Relaxed structures: Ga3AlN4

In Ga3AlN4, every N atom was replaced by P or As. Each began in the structure of Ga3AlN4, and the atoms and the lattice relaxed within its symmetry.

Ga3AlN4 (Cm), relaxed in LDA (VASP):
{"group": "Cm", "cell": {"a": 11.565, "b": 3.14, "c": 5.435, "beta": 118.02}, "sites": [["Al", "2a", 0.0012, 0.5, 0.8344], ["Ga", "2a", 0.0005, 0, 0.3335], ["Ga", "2a", 0.2493, 0, 0.9152], ["Ga", "2a", 0.2512, 0.5, 0.419], ["N", "2a", 0.059, 0, 0.7313], ["N", "2a", 0.0616, 0.5, 0.2227], ["N", "2a", 0.3114, 0.5, 0.1443], ["N", "2a", 0.3158, 0, 0.6498]]}

Ga3AlP4 (Cm), relaxed in LDA (VASP):
{"group": "Cm", "cell": {"a": 14.196, "b": 3.814, "c": 6.601, "beta": 117.69}, "sites": [["Al", "2a", 0.0001, 0.5, 0.8329], ["Ga", "2a", 0.249, 0.5, 0.4159], ["Ga", "2a", 0.2502, 0, 0.9165], ["Ga", "2a", 0.4996, 0.5, 0.3335], ["P", "2a", 0.0625, 0.5, 0.2302], ["P", "2a", 0.0636, 0, 0.7294], ["P", "2a", 0.3124, 0, 0.645], ["P", "2a", 0.3128, 0.5, 0.1466]]}

Ga3AlAs4 (Cm), relaxed in LDA (VASP):
{"group": "Cm", "cell": {"a": 14.752, "b": 3.964, "c": 6.86, "beta": 117.7}, "sites": [["Al", "2a", 0.0001, 0.5, 0.8327], ["As", "2a", 0.0624, 0.5, 0.2297], ["As", "2a", 0.0634, 0, 0.7297], ["As", "2a", 0.3125, 0, 0.6452], ["As", "2a", 0.3127, 0.5, 0.1466], ["Ga", "2a", 0.2489, 0.5, 0.4161], ["Ga", "2a", 0.2501, 0, 0.9164], ["Ga", "2a", 0.4998, 0.5, 0.3337]]}
